Computed properties of Ni4Au3Ag2Sn3 (P-3m1)

This crystal was built from Pd4Au3Ag2In3 (P-3m1; itself made from Pd2AuIn by substitution) by replacing In by Sn, then replacing Pd by Ni.

How was it computed?
We optimised the atoms and lattice with plane-wave PBEsol in VASP, keeping the symmetry. For comparison we relaxed it with the machine-learned potential MACE-MPA-0.

Computing times, on virtual CPUs of a shared Intel Xeon server
Method | k-points | One run
PBEsol (VASP) | 8×8×3 | 2.1 min on 2 CPUs
MACE-MPA-0 | n/a | under 1 s on 1 CPU
One run is the wall time to compute the 12-atom cell from scratch, at fixed geometry with those k-points, plus any analysis of its bands, orbitals and charges, which differs between methods.

A machine-learned potential finds that this structure, once disturbed, distorts and gains at least 24 meV per atom. The properties listed below are for a state with no moment on Ni. The density of states is a broadened average over interpolated bands, and can be 20% or more from the value at the Fermi level itself.

Where are the atoms?
The crystal is trigonal (P-3m1). Its primitive cell in fractional coordinates:
a, b, c = 4.423, 4.423, 11.061 Å; α, β, γ = 90°, 90°, 120°
Ni 0 0 0.7492
Ni 0.3333 0.6667 0.5701
Ni 0.6667 0.3333 0.4299
Ni 0 0 0.2508
Ag 0.3333 0.6667 0.0834
Ag 0.6667 0.3333 0.9166
Sn 0.3333 0.6667 0.8031
Sn 0 0 0.5
Sn 0.6667 0.3333 0.1969
Au 0.6667 0.3333 0.6616
Au 0.3333 0.6667 0.3384
Au 0 0 0

What does the calculation predict?
Property | Method and value
Formation energy (eV/atom) | PBEsol gives −0.075, MACE-MPA-0 gives −0.052
Volume per atom (Å³) | PBEsol gives 15.62, MACE-MPA-0 gives 16.39
Bulk modulus (GPa) | MACE-MPA-0 gives 112
Density of states within 0.4 eV of E_F (states/eV per atom) | PBEsol gives 0.49

It has no band gap in PBEsol.

What is known of its stability?
At 0 K, MACE-MPA-0 finds it unstable, with imaginary vibration in a supercell of 48 atoms (down to 31i cm⁻¹).